Computed properties of Ti4CoGe3 (I4/mcm)

The starting structure is a calculated one from the Alexandria database (agm006094730).

Our DFT code relaxed the cell in r2SCAN, with our DFT code's soft PAW datasets, plane waves to 500 eV, Gaussian smearing of 0.1 eV. That geometry also served for the hybrid HSE06 (our DFT code). A copy was also relaxed with PBEsol (our DFT code) and the machine-learned potential SevenNet-0.

Computing times, on virtual CPUs of a shared AMD EPYC server
Method | k-points | One run
r2SCAN (our DFT code) | 7×7×7 | 1.8 min on 1 CPU
r2SCAN (VASP) | 7×7×7 | not given
PBEsol (our DFT code) | 7×7×7 | 66 s on 1 CPU
r2SCAN+rVV10 (our DFT code) | 7×7×7 | 2.2 min on 4 CPUs
HSE06 (our DFT code) | 7×7×7 | 77 s on 16 CPUs
HISS (our DFT code) | 7×7×7 | 70 s on 16 CPUs
SevenNet-0 | n/a | under 1 s on 1 CPU
One run is the wall time to compute the 16-atom cell from scratch, at fixed geometry with those k-points, plus any analysis of its bands, orbitals and charges, which differs between methods.

The properties listed below are for a state with no moment on Co. HSE06 tends to make a metal's bands too wide and its moments too large, so a GGA is often nearer to measurement. The density of states is a broadened average over interpolated bands, and can be 20% or more from the value at the Fermi level itself.

The crystal is tetragonal (I4/mcm). Its primitive cell in POSCAR format:
Ti4CoGe3
1.0
-4.8816 4.8816 2.4923
4.8816 -4.8816 2.4923
4.8816 4.8816 -2.4923
Ti Co Ge
8 2 6
Direct
0.7219 0.5834 0.3052
0.2781 0.4166 0.6948
0.5834 0.2781 0.8615
0.4166 0.7219 0.1385
0.7781 0.0834 0.8615
0.2219 0.9166 0.1385
0.9166 0.7781 0.6948
0.0834 0.2219 0.3052
0.25 0.75 0.5
0.75 0.25 0.5
0.75 0.75 0
0.25 0.25 0
0.1501 0.6501 0.8002
0.8499 0.3499 0.1998
0.6501 0.8499 0.5
0.3499 0.1501 0.5

At 0 K, PBEsol finds no imaginary vibration at the zone centre.

Property | r2SCAN | HSE06 | PBEsol | SevenNet-0
Formation energy (eV/atom) | −0.595 | n/a | −0.662 | −0.673
Volume per atom (Å³) | 14.85 | n/a | 14.54 | 15.15
Bulk modulus (GPa) | n/a | n/a | 156 | 144
Density of states within 0.4 eV of E_F (states/eV per atom) | 0.90 | 0.56 | 1.02 | n/a
Shear modulus (GPa) | n/a | n/a | 60 | 37
Debye temperature from elasticity (K) | n/a | n/a | 410 | 326

It has no band gap in r2SCAN, and the states at the Fermi level are mainly Ti d. It has none in HSE06 or HISS either.